Relaxed structures: Ru2CoAl3

In Ru2CoAl3, every Co atom was replaced by Ni or Cu. Each began in the structure of Ru2CoAl3, and the atoms and the lattice relaxed within its symmetry.

Ru2CoAl3 (P4/mmm), relaxed in WC (GPAW):
{"group": "P4/mmm", "cell": {"a": 2.946, "c": 8.796}, "sites": [["Al", "1d", 0.5, 0.5, 0.5], ["Al", "2h", 0.5, 0.5, 0.1594], ["Co", "1a", 0, 0, 0], ["Ru", "2g", 0, 0, 0.327]]}

Ru2CoAl3 (P4/mmm), relaxed in OFR2 (VASP):
{"group": "P4/mmm", "cell": {"a": 2.935, "c": 8.773}, "sites": [["Al", "1d", 0.5, 0.5, 0.5], ["Al", "2h", 0.5, 0.5, 0.1592], ["Co", "1a", 0, 0, 0], ["Ru", "2g", 0, 0, 0.3268]]}

Ru2CoAl3 (P4/mmm), relaxed in HSE12 (our DFT code):
{"group": "P4/mmm", "cell": {"a": 2.927, "c": 8.732}, "sites": [["Al", "1d", 0.5, 0.5, 0.5], ["Al", "2h", 0.5, 0.5, 0.1625], ["Co", "1a", 0, 0, 0], ["Ru", "2g", 0, 0, 0.3268]]}

Ru2NiAl3 (P4/mmm), relaxed in WC (GPAW):
{"group": "P4/mmm", "cell": {"a": 2.98, "c": 8.692}, "sites": [["Al", "1d", 0.5, 0.5, 0.5], ["Al", "2h", 0.5, 0.5, 0.1638], ["Ni", "1a", 0, 0, 0], ["Ru", "2g", 0, 0, 0.3259]]}

Ru2NiAl3 (P4/mmm), relaxed in OFR2 (VASP):
{"group": "P4/mmm", "cell": {"a": 2.97, "c": 8.671}, "sites": [["Al", "1d", 0.5, 0.5, 0.5], ["Al", "2h", 0.5, 0.5, 0.1639], ["Ni", "1a", 0, 0, 0], ["Ru", "2g", 0, 0, 0.3257]]}

Ru2NiAl3 (P4/mmm), relaxed in HSE12 (our DFT code):
{"group": "P4/mmm", "cell": {"a": 2.975, "c": 8.611}, "sites": [["Al", "1d", 0.5, 0.5, 0.5], ["Al", "2h", 0.5, 0.5, 0.1691], ["Ni", "1a", 0, 0, 0], ["Ru", "2g", 0, 0, 0.326]]}

Ru2CuAl3 (P4/mmm), relaxed in OFR2 (VASP):
{"group": "P4/mmm", "cell": {"a": 3.032, "c": 8.554}, "sites": [["Al", "1d", 0.5, 0.5, 0.5], ["Al", "2h", 0.5, 0.5, 0.1728], ["Cu", "1a", 0, 0, 0], ["Ru", "2g", 0, 0, 0.3253]]}

Ru2CuAl3 (P4/mmm), relaxed in HSE12 (our DFT code):
{"group": "P4/mmm", "cell": {"a": 3.027, "c": 8.612}, "sites": [["Al", "1d", 0.5, 0.5, 0.5], ["Al", "2h", 0.5, 0.5, 0.1785], ["Cu", "1a", 0, 0, 0], ["Ru", "2g", 0, 0, 0.3258]]}

Ru2CuAl3 (P4/mmm), relaxed in LDA (SIESTA):
{"group": "P4/mmm", "cell": {"a": 3.01, "c": 8.498}, "sites": [["Al", "1d", 0.5, 0.5, 0.5], ["Al", "2h", 0.5, 0.5, 0.1717], ["Cu", "1a", 0, 0, 0], ["Ru", "2g", 0, 0, 0.325]]}
